Relaxed structures: MnFeF4

In MnFeF4, every Fe atom was replaced by Cr, Ni or Cu. Each began in the structure of MnFeF4, and the atoms and the lattice relaxed within its symmetry.

MnCuF4 (Cmmm), held on the lattice of MnFeF4, spin-polarized, relaxed in PBEsol (VASP):
{"group": "Cmmm", "cell": {"a": 6.804, "b": 6.867, "c": 3.176}, "sites": [["Cu", "2a", 0, 0, 0], ["F", "4g", 0.1989, 0.5, 0], ["F", "4j", 0, 0.2134, 0.5], ["Mn", "2c", 0, 0.5, 0.5]]}
